Relaxed structures: InGaS2

One point defect at a time was put into InGaS2: In-on-Ga antisite; Ga-on-In antisite. The perfect cell has 28 atoms. Its lattice was held, and the atoms relaxed.

A neutral In-on-Ga antisite in InGaS2 (R3m), 28-atom cell, relaxed in PBE+D3(BJ) (GPAW):
{"group": "R3", "cell": {"a": 9.863, "c": 23.615}, "sites": [["Ga", "9b", 0.0471, 0.2371, 0.2096], ["Ga", "9b", 0.1401, 0.7096, 0.5428], ["In", "3a", 0, 0, 0.425], ["In", "3a", 0, 0, 0.5417], ["In", "9b", 0.0476, 0.2384, 0.0987], ["In", "9b", 0.1412, 0.7133, 0.4318], ["S", "3a", 0, 0, 0.045], ["S", "3a", 0, 0, 0.2533], ["S", "9b", 0.0432, 0.2362, 0.9198], ["S", "9b", 0.0461, 0.2373, 0.7115], ["S", "9b", 0.1325, 0.7173, 0.2563], ["S", "9b", 0.1395, 0.7163, 0.0425]]}

A neutral Ga-on-In antisite in InGaS2 (R3m), 28-atom cell, relaxed in PBE+D3(BJ) (GPAW):
{"group": "R3", "cell": {"a": 9.863, "c": 23.615}, "sites": [["Ga", "3a", 0, 0, 0.431], ["Ga", "3a", 0, 0, 0.5367], ["Ga", "9b", 0.0465, 0.2368, 0.2092], ["Ga", "9b", 0.1444, 0.7149, 0.5426], ["In", "9b", 0.0469, 0.2381, 0.0985], ["In", "9b", 0.1463, 0.7179, 0.4318], ["S", "3a", 0, 0, 0.0442], ["S", "3a", 0, 0, 0.2538], ["S", "9b", 0.0488, 0.2387, 0.9204], ["S", "9b", 0.0516, 0.2396, 0.7105], ["S", "9b", 0.1452, 0.7137, 0.2508], ["S", "9b", 0.1527, 0.7113, 0.0488]]}
